Relaxed structures: C4H5F3O3

Hydrostatic pressure was applied to C4H5F3O3. The atoms and the lattice relaxed at each pressure.

C4H5F3O3 (P-1), relaxed in HSE06+D3 (VASP) (doubtful: two programs disagree under rVV10):
{"group": "P-1", "cell": {"a": 5.813, "b": 5.961, "c": 9.476, "alpha": 95.74, "beta": 92.37, "gamma": 117.02}, "sites": [["C", "2i", 0.1366, 0.8442, 0.2341], ["C", "2i", 0.296, 0.1254, 0.2861], ["C", "2i", 0.3414, 0.2817, 0.1605], ["C", "2i", 0.4374, 0.8113, 0.64], ["F", "2i", 0.1159, 0.2567, 0.1009], ["F", "2i", 0.4577, 0.2139, 0.0579], ["F", "2i", 0.4913, 0.5307, 0.2065], ["H", "2i", 0.0523, 0.1921, 0.8138], ["H", "2i", 0.1114, 0.7384, 0.3244], ["H", "2i", 0.1401, 0.8676, 0.6655], ["H", "2i", 0.2334, 0.7814, 0.1555], ["H", "2i", 0.2655, 0.3694, 0.4352], ["O", "2i", 0.1579, 0.2008, 0.3815], ["O", "2i", 0.3194, 0.92, 0.7104], ["O", "2i", 0.3508, 0.6714, 0.5273]]}

C4H5F3O3 (P-1), relaxed in rVV10 (our DFT code) (doubtful: two programs disagree under rVV10):
{"group": "P-1", "cell": {"a": 5.863, "b": 5.935, "c": 9.396, "alpha": 95.63, "beta": 92.12, "gamma": 117.54}, "sites": [["C", "2i", 0.132, 0.8329, 0.2326], ["C", "2i", 0.2952, 0.1184, 0.2859], ["C", "2i", 0.3415, 0.2799, 0.1591], ["C", "2i", 0.4371, 0.8174, 0.6403], ["F", "2i", 0.1142, 0.2542, 0.0985], ["F", "2i", 0.4596, 0.2138, 0.0535], ["F", "2i", 0.4931, 0.5348, 0.2072], ["H", "2i", 0.0564, 0.2023, 0.8154], ["H", "2i", 0.1053, 0.7248, 0.3241], ["H", "2i", 0.14, 0.8727, 0.6671], ["H", "2i", 0.228, 0.7698, 0.1525], ["H", "2i", 0.2663, 0.3682, 0.4364], ["O", "2i", 0.1568, 0.1932, 0.3853], ["O", "2i", 0.3196, 0.9264, 0.7145], ["O", "2i", 0.3484, 0.6775, 0.5251]]}

C4H5F3O3 (P-1), relaxed in r2SCAN+D3(BJ) (our DFT code) (doubtful: two programs disagree under rVV10):
{"group": "P-1", "cell": {"a": 5.816, "b": 5.92, "c": 9.428, "alpha": 95.84, "beta": 91.95, "gamma": 116.88}, "sites": [["C", "2i", 0.1335, 0.8378, 0.2328], ["C", "2i", 0.294, 0.1199, 0.2862], ["C", "2i", 0.3399, 0.2793, 0.1606], ["C", "2i", 0.44, 0.8177, 0.6407], ["F", "2i", 0.1149, 0.2538, 0.1015], ["F", "2i", 0.458, 0.2134, 0.0572], ["F", "2i", 0.4872, 0.529, 0.2081], ["H", "2i", 0.0542, 0.1953, 0.8141], ["H", "2i", 0.1074, 0.7293, 0.3227], ["H", "2i", 0.143, 0.8715, 0.6673], ["H", "2i", 0.23, 0.7756, 0.1528], ["H", "2i", 0.2662, 0.3663, 0.4356], ["O", "2i", 0.1562, 0.1965, 0.3836], ["O", "2i", 0.321, 0.9255, 0.7137], ["O", "2i", 0.3543, 0.6791, 0.5271]]}

C4H5F3O3 (P-1), relaxed in r2SCAN+D4 (our DFT code):
{"group": "P-1", "cell": {"a": 5.81, "b": 5.947, "c": 9.442, "alpha": 95.7, "beta": 91.99, "gamma": 116.57}, "sites": [["C", "2i", 0.1351, 0.8443, 0.2337], ["C", "2i", 0.295, 0.1242, 0.2865], ["C", "2i", 0.3408, 0.2824, 0.1608], ["C", "2i", 0.4395, 0.8151, 0.6405], ["F", "2i", 0.1161, 0.258, 0.1016], ["F", "2i", 0.4587, 0.2159, 0.0577], ["F", "2i", 0.4877, 0.5301, 0.2076], ["H", "2i", 0.0522, 0.1878, 0.8133], ["H", "2i", 0.1088, 0.7369, 0.3238], ["H", "2i", 0.1421, 0.8684, 0.6671], ["H", "2i", 0.2318, 0.7818, 0.1542], ["H", "2i", 0.2664, 0.3693, 0.4352], ["O", "2i", 0.157, 0.2009, 0.3835], ["O", "2i", 0.3201, 0.9223, 0.7133], ["O", "2i", 0.3545, 0.6783, 0.5271]]}

C4H5F3O3 (P-1), at 1.5 GPa, relaxed in HSE06+D3 (VASP):
{"group": "P-1", "cell": {"a": 5.746, "b": 5.795, "c": 9.141, "alpha": 95.68, "beta": 92.0, "gamma": 118.09}, "sites": [["C", "2i", 0.1255, 0.8219, 0.23], ["C", "2i", 0.2905, 0.1123, 0.2859], ["C", "2i", 0.3388, 0.2787, 0.1583], ["C", "2i", 0.4379, 0.8203, 0.6401], ["F", "2i", 0.1101, 0.2525, 0.0977], ["F", "2i", 0.4586, 0.2151, 0.0509], ["F", "2i", 0.492, 0.5358, 0.2091], ["H", "2i", 0.0663, 0.2149, 0.8177], ["H", "2i", 0.0993, 0.7091, 0.322], ["H", "2i", 0.1387, 0.8791, 0.6659], ["H", "2i", 0.2224, 0.7611, 0.1466], ["H", "2i", 0.2612, 0.365, 0.4397], ["O", "2i", 0.1521, 0.1867, 0.3869], ["O", "2i", 0.3204, 0.9313, 0.7136], ["O", "2i", 0.3465, 0.6734, 0.524]]}

C4H5F3O3 (P-1), at 1.5 GPa, relaxed in rVV10 (our DFT code):
{"group": "P-1", "cell": {"a": 5.779, "b": 5.806, "c": 9.096, "alpha": 91.77, "beta": 95.7, "gamma": 118.7}, "sites": [["C", "2i", 0.1032, 0.292, 0.2849], ["C", "2i", 0.1743, 0.5652, 0.3589], ["C", "2i", 0.1919, 0.876, 0.7723], ["C", "2i", 0.2742, 0.3404, 0.1567], ["F", "2i", 0.2122, 0.4611, 0.0463], ["F", "2i", 0.2471, 0.1099, 0.0956], ["F", "2i", 0.4626, 0.5041, 0.7905], ["H", "2i", 0.1162, 0.8639, 0.3325], ["H", "2i", 0.229, 0.0673, 0.8204], ["H", "2i", 0.2528, 0.7793, 0.8568], ["H", "2i", 0.3067, 0.9038, 0.6793], ["H", "2i", 0.3603, 0.2647, 0.4407], ["O", "2i", 0.062, 0.6819, 0.2826], ["O", "2i", 0.1764, 0.1531, 0.3896], ["O", "2i", 0.3242, 0.6591, 0.4765]]}

C4H5F3O3 (P-1), at 1.5 GPa, relaxed in r2SCAN+D3(BJ) (our DFT code):
{"group": "P-1", "cell": {"a": 5.742, "b": 5.746, "c": 9.09, "alpha": 95.72, "beta": 91.6, "gamma": 117.87}, "sites": [["C", "2i", 0.1209, 0.8174, 0.2283], ["C", "2i", 0.2878, 0.1089, 0.2854], ["C", "2i", 0.3373, 0.2785, 0.1577], ["C", "2i", 0.4416, 0.8257, 0.641], ["F", "2i", 0.1092, 0.2526, 0.0973], ["F", "2i", 0.4588, 0.2165, 0.0494], ["F", "2i", 0.4884, 0.5363, 0.21], ["H", "2i", 0.069, 0.2151, 0.819], ["H", "2i", 0.0925, 0.7017, 0.3201], ["H", "2i", 0.1408, 0.8789, 0.6692], ["H", "2i", 0.218, 0.7566, 0.1438], ["H", "2i", 0.2614, 0.3651, 0.4392], ["O", "2i", 0.1494, 0.1854, 0.3881], ["O", "2i", 0.3211, 0.9321, 0.7186], ["O", "2i", 0.3531, 0.6841, 0.5226]]}

C4H5F3O3 (P-1), at 1.5 GPa, relaxed in r2SCAN+D4 (our DFT code):
{"group": "P-1", "cell": {"a": 5.743, "b": 5.751, "c": 9.096, "alpha": 95.74, "beta": 91.63, "gamma": 117.82}, "sites": [["C", "2i", 0.1208, 0.8174, 0.2286], ["C", "2i", 0.2875, 0.1086, 0.2855], ["C", "2i", 0.3368, 0.2777, 0.1576], ["C", "2i", 0.4418, 0.8259, 0.641], ["F", "2i", 0.1087, 0.2518, 0.0973], ["F", "2i", 0.4578, 0.215, 0.0495], ["F", "2i", 0.4879, 0.5352, 0.2096], ["H", "2i", 0.0692, 0.2152, 0.8188], ["H", "2i", 0.0925, 0.7021, 0.3204], ["H", "2i", 0.1412, 0.8794, 0.6691], ["H", "2i", 0.2177, 0.7563, 0.1442], ["H", "2i", 0.2614, 0.365, 0.4391], ["O", "2i", 0.1495, 0.1855, 0.388], ["O", "2i", 0.3217, 0.9331, 0.7183], ["O", "2i", 0.353, 0.6837, 0.5229]]}

C4H5F3O3 (P-1), at 3 GPa, relaxed in HSE06+D3 (VASP):
{"group": "P-1", "cell": {"a": 5.69, "b": 5.703, "c": 8.959, "alpha": 91.81, "beta": 95.88, "gamma": 118.78}, "sites": [["C", "2i", 0.1041, 0.2884, 0.2853], ["C", "2i", 0.175, 0.5632, 0.3596], ["C", "2i", 0.1925, 0.8802, 0.774], ["C", "2i", 0.2773, 0.3389, 0.1575], ["F", "2i", 0.2176, 0.4619, 0.0475], ["F", "2i", 0.2499, 0.1082, 0.0959], ["F", "2i", 0.4602, 0.5062, 0.7875], ["H", "2i", 0.1166, 0.865, 0.3331], ["H", "2i", 0.23, 0.0742, 0.821], ["H", "2i", 0.2514, 0.7836, 0.8609], ["H", "2i", 0.3102, 0.9064, 0.6817], ["H", "2i", 0.3625, 0.2597, 0.4424], ["O", "2i", 0.0658, 0.6822, 0.2831], ["O", "2i", 0.1778, 0.1494, 0.3895], ["O", "2i", 0.3247, 0.6561, 0.4788]]}

C4H5F3O3 (P-1), at 3 GPa, relaxed in rVV10 (our DFT code):
{"group": "P-1", "cell": {"a": 5.682, "b": 5.763, "c": 8.938, "alpha": 82.47, "beta": 84.01, "gamma": 60.54}, "sites": [["C", "2i", 0.0663, 0.6589, 0.156], ["C", "2i", 0.1931, 0.7101, 0.2839], ["C", "2i", 0.323, 0.882, 0.2232], ["C", "2i", 0.3945, 0.4339, 0.3587], ["F", "2i", 0.045, 0.4987, 0.7864], ["F", "2i", 0.1373, 0.1086, 0.9061], ["F", "2i", 0.2477, 0.535, 0.0432], ["H", "2i", 0.096, 0.2635, 0.5574], ["H", "2i", 0.1681, 0.075, 0.175], ["H", "2i", 0.2483, 0.8687, 0.6697], ["H", "2i", 0.4134, 0.9109, 0.3164], ["H", "2i", 0.4791, 0.785, 0.136], ["O", "2i", 0.0188, 0.1502, 0.6087], ["O", "2i", 0.3395, 0.341, 0.481], ["O", "2i", 0.3797, 0.6865, 0.7222]]}

C4H5F3O3 (P-1), at 3 GPa, relaxed in r2SCAN+D3(BJ) (our DFT code):
{"group": "P-1", "cell": {"a": 5.641, "b": 5.7, "c": 8.913, "alpha": 91.54, "beta": 95.8, "gamma": 118.69}, "sites": [["C", "2i", 0.1001, 0.2854, 0.2848], ["C", "2i", 0.1702, 0.56, 0.3586], ["C", "2i", 0.1984, 0.8854, 0.7749], ["C", "2i", 0.276, 0.3362, 0.1564], ["F", "2i", 0.2179, 0.4605, 0.0456], ["F", "2i", 0.2478, 0.1055, 0.0952], ["F", "2i", 0.4604, 0.511, 0.7875], ["H", "2i", 0.1179, 0.8636, 0.3298], ["H", "2i", 0.2322, 0.0778, 0.8219], ["H", "2i", 0.2576, 0.7886, 0.8624], ["H", "2i", 0.3185, 0.9139, 0.6824], ["H", "2i", 0.3628, 0.2609, 0.4415], ["O", "2i", 0.0655, 0.6816, 0.2784], ["O", "2i", 0.1764, 0.1471, 0.3905], ["O", "2i", 0.3154, 0.6508, 0.4798]]}

C4H5F3O3 (P-1), at 3 GPa, relaxed in r2SCAN+D4 (our DFT code):
{"group": "P-1", "cell": {"a": 5.645, "b": 5.701, "c": 8.916, "alpha": 91.55, "beta": 95.81, "gamma": 118.62}, "sites": [["C", "2i", 0.1002, 0.2854, 0.2849], ["C", "2i", 0.1701, 0.5599, 0.3587], ["C", "2i", 0.1979, 0.8852, 0.7747], ["C", "2i", 0.2756, 0.336, 0.1564], ["F", "2i", 0.217, 0.4598, 0.0456], ["F", "2i", 0.2478, 0.1053, 0.0953], ["F", "2i", 0.4611, 0.5111, 0.7877], ["H", "2i", 0.1176, 0.8634, 0.3299], ["H", "2i", 0.2315, 0.0774, 0.8218], ["H", "2i", 0.2574, 0.7884, 0.8621], ["H", "2i", 0.3177, 0.9138, 0.6822], ["H", "2i", 0.3629, 0.2608, 0.4414], ["O", "2i", 0.065, 0.6813, 0.2786], ["O", "2i", 0.1768, 0.1473, 0.3905], ["O", "2i", 0.3155, 0.6508, 0.4797]]}

C4H5F3O3 (P-1), at 4.5 GPa, relaxed in HSE06+D3 (VASP):
{"group": "P-1", "cell": {"a": 5.619, "b": 5.673, "c": 8.82, "alpha": 91.69, "beta": 96.16, "gamma": 119.46}, "sites": [["C", "2i", 0.0976, 0.2887, 0.2846], ["C", "2i", 0.1725, 0.5664, 0.3595], ["C", "2i", 0.2041, 0.8824, 0.7777], ["C", "2i", 0.2762, 0.3408, 0.157], ["F", "2i", 0.2201, 0.466, 0.0446], ["F", "2i", 0.2474, 0.1083, 0.0949], ["F", "2i", 0.4571, 0.5024, 0.7841], ["H", "2i", 0.1141, 0.8702, 0.3326], ["H", "2i", 0.2429, 0.0779, 0.8253], ["H", "2i", 0.2612, 0.7848, 0.8666], ["H", "2i", 0.3252, 0.9096, 0.6851], ["H", "2i", 0.3603, 0.2602, 0.4443], ["O", "2i", 0.0651, 0.6866, 0.2808], ["O", "2i", 0.1702, 0.1493, 0.3914], ["O", "2i", 0.3246, 0.6605, 0.4814]]}

C4H5F3O3 (P-1), at 4.5 GPa, relaxed in rVV10 (our DFT code):
{"group": "P-1", "cell": {"a": 5.622, "b": 5.655, "c": 8.81, "alpha": 82.03, "beta": 83.73, "gamma": 61.22}, "sites": [["C", "2i", 0.0685, 0.6559, 0.1563], ["C", "2i", 0.1999, 0.7084, 0.283], ["C", "2i", 0.3314, 0.8835, 0.2185], ["C", "2i", 0.4004, 0.429, 0.3586], ["F", "2i", 0.0451, 0.5033, 0.7814], ["F", "2i", 0.1354, 0.1094, 0.9065], ["F", "2i", 0.2473, 0.5296, 0.0413], ["H", "2i", 0.0919, 0.265, 0.5551], ["H", "2i", 0.1755, 0.0784, 0.1703], ["H", "2i", 0.2408, 0.875, 0.6702], ["H", "2i", 0.4253, 0.913, 0.3113], ["H", "2i", 0.4849, 0.7866, 0.1287], ["O", "2i", 0.0099, 0.1514, 0.6068], ["O", "2i", 0.3447, 0.3343, 0.4836], ["O", "2i", 0.3754, 0.6924, 0.7245]]}

C4H5F3O3 (P-1), at 4.5 GPa, relaxed in r2SCAN+D3(BJ) (our DFT code):
{"group": "P-1", "cell": {"a": 5.568, "b": 5.669, "c": 8.786, "alpha": 91.65, "beta": 95.92, "gamma": 119.37}, "sites": [["C", "2i", 0.094, 0.2859, 0.2841], ["C", "2i", 0.1683, 0.5639, 0.3584], ["C", "2i", 0.2095, 0.8881, 0.7786], ["C", "2i", 0.2754, 0.3377, 0.1561], ["F", "2i", 0.2218, 0.4645, 0.0434], ["F", "2i", 0.2452, 0.1046, 0.094], ["F", "2i", 0.4568, 0.5084, 0.7839], ["H", "2i", 0.1166, 0.8697, 0.3292], ["H", "2i", 0.2442, 0.0825, 0.8252], ["H", "2i", 0.2668, 0.7919, 0.8687], ["H", "2i", 0.3337, 0.9165, 0.6862], ["H", "2i", 0.3607, 0.2622, 0.4434], ["O", "2i", 0.0663, 0.6866, 0.2759], ["O", "2i", 0.169, 0.1476, 0.3922], ["O", "2i", 0.3159, 0.6564, 0.482]]}

C4H5F3O3 (P-1), at 4.5 GPa, relaxed in r2SCAN+D4 (our DFT code):
{"group": "P-1", "cell": {"a": 5.571, "b": 5.668, "c": 8.791, "alpha": 91.59, "beta": 95.92, "gamma": 119.26}, "sites": [["C", "2i", 0.0946, 0.2853, 0.2843], ["C", "2i", 0.1683, 0.563, 0.3584], ["C", "2i", 0.2085, 0.8884, 0.7779], ["C", "2i", 0.2754, 0.3372, 0.156], ["F", "2i", 0.221, 0.4638, 0.0434], ["F", "2i", 0.2456, 0.1044, 0.094], ["F", "2i", 0.4571, 0.5089, 0.7845], ["H", "2i", 0.1167, 0.8689, 0.3292], ["H", "2i", 0.2429, 0.0825, 0.8248], ["H", "2i", 0.2665, 0.792, 0.8677], ["H", "2i", 0.3321, 0.9173, 0.6853], ["H", "2i", 0.3616, 0.2616, 0.4432], ["O", "2i", 0.066, 0.6858, 0.276], ["O", "2i", 0.1703, 0.1471, 0.3921], ["O", "2i", 0.3154, 0.6552, 0.482]]}

C4H5F3O3 (P-1), at 6 GPa, relaxed in HSE06+D3 (VASP):
{"group": "P-1", "cell": {"a": 5.558, "b": 5.611, "c": 8.715, "alpha": 81.99, "beta": 83.8, "gamma": 60.76}, "sites": [["C", "2i", 0.0657, 0.6592, 0.1566], ["C", "2i", 0.1953, 0.7119, 0.2843], ["C", "2i", 0.3271, 0.8859, 0.2201], ["C", "2i", 0.3978, 0.4317, 0.3596], ["F", "2i", 0.0456, 0.4996, 0.7817], ["F", "2i", 0.1391, 0.1067, 0.9059], ["F", "2i", 0.2458, 0.5332, 0.0426], ["H", "2i", 0.099, 0.2611, 0.5545], ["H", "2i", 0.1696, 0.0822, 0.1718], ["H", "2i", 0.2392, 0.8741, 0.6679], ["H", "2i", 0.4222, 0.9143, 0.3131], ["H", "2i", 0.4812, 0.7883, 0.1298], ["O", "2i", 0.0162, 0.1492, 0.6072], ["O", "2i", 0.3395, 0.3365, 0.4837], ["O", "2i", 0.376, 0.6899, 0.7212]]}

C4H5F3O3 (P-1), at 6 GPa, relaxed in rVV10 (our DFT code):
{"group": "P-1", "cell": {"a": 5.558, "b": 5.571, "c": 8.717, "alpha": 83.56, "beta": 81.46, "gamma": 61.94}, "sites": [["C", "2i", 0.1151, 0.6603, 0.786], ["C", "2i", 0.2927, 0.7937, 0.7178], ["C", "2i", 0.3457, 0.9299, 0.8432], ["C", "2i", 0.4246, 0.4049, 0.3588], ["F", "2i", 0.1089, 0.1341, 0.9063], ["F", "2i", 0.4726, 0.7543, 0.9602], ["F", "2i", 0.4923, 0.9555, 0.223], ["H", "2i", 0.0818, 0.1838, 0.1657], ["H", "2i", 0.0858, 0.5625, 0.6938], ["H", "2i", 0.1195, 0.7649, 0.3296], ["H", "2i", 0.2118, 0.5098, 0.8776], ["H", "2i", 0.2666, 0.0864, 0.5531], ["O", "2i", 0.1521, 0.0009, 0.6058], ["O", "2i", 0.3023, 0.627, 0.2738], ["O", "2i", 0.3282, 0.3484, 0.4861]]}

C4H5F3O3 (P-1), at 6 GPa, relaxed in r2SCAN+D3(BJ) (our DFT code):
{"group": "P-1", "cell": {"a": 5.511, "b": 5.592, "c": 8.686, "alpha": 82.31, "beta": 84.03, "gamma": 61.07}, "sites": [["C", "2i", 0.0634, 0.6618, 0.156], ["C", "2i", 0.1962, 0.7143, 0.2839], ["C", "2i", 0.3269, 0.891, 0.2192], ["C", "2i", 0.3994, 0.4336, 0.3585], ["F", "2i", 0.052, 0.4938, 0.7812], ["F", "2i", 0.1402, 0.1035, 0.9067], ["F", "2i", 0.2426, 0.5336, 0.0417], ["H", "2i", 0.0972, 0.2631, 0.5553], ["H", "2i", 0.1663, 0.0865, 0.1721], ["H", "2i", 0.2417, 0.8742, 0.6711], ["H", "2i", 0.4243, 0.9204, 0.3118], ["H", "2i", 0.4796, 0.7946, 0.1276], ["O", "2i", 0.0165, 0.1478, 0.6063], ["O", "2i", 0.344, 0.3395, 0.484], ["O", "2i", 0.3769, 0.6902, 0.7258]]}

C4H5F3O3 (P-1), at 6 GPa, relaxed in r2SCAN+D4 (our DFT code):
{"group": "P-1", "cell": {"a": 5.514, "b": 5.595, "c": 8.691, "alpha": 82.31, "beta": 84.01, "gamma": 61.05}, "sites": [["C", "2i", 0.0633, 0.6617, 0.156], ["C", "2i", 0.1961, 0.7142, 0.2838], ["C", "2i", 0.3268, 0.8907, 0.2192], ["C", "2i", 0.3993, 0.4337, 0.3584], ["F", "2i", 0.0521, 0.4937, 0.7813], ["F", "2i", 0.1401, 0.1036, 0.9067], ["F", "2i", 0.2425, 0.5335, 0.0418], ["H", "2i", 0.0971, 0.263, 0.5553], ["H", "2i", 0.1663, 0.0863, 0.1721], ["H", "2i", 0.2419, 0.874, 0.6711], ["H", "2i", 0.4244, 0.9199, 0.3117], ["H", "2i", 0.4794, 0.7944, 0.1276], ["O", "2i", 0.0166, 0.1477, 0.6064], ["O", "2i", 0.3438, 0.3397, 0.4838], ["O", "2i", 0.3769, 0.6901, 0.7258]]}
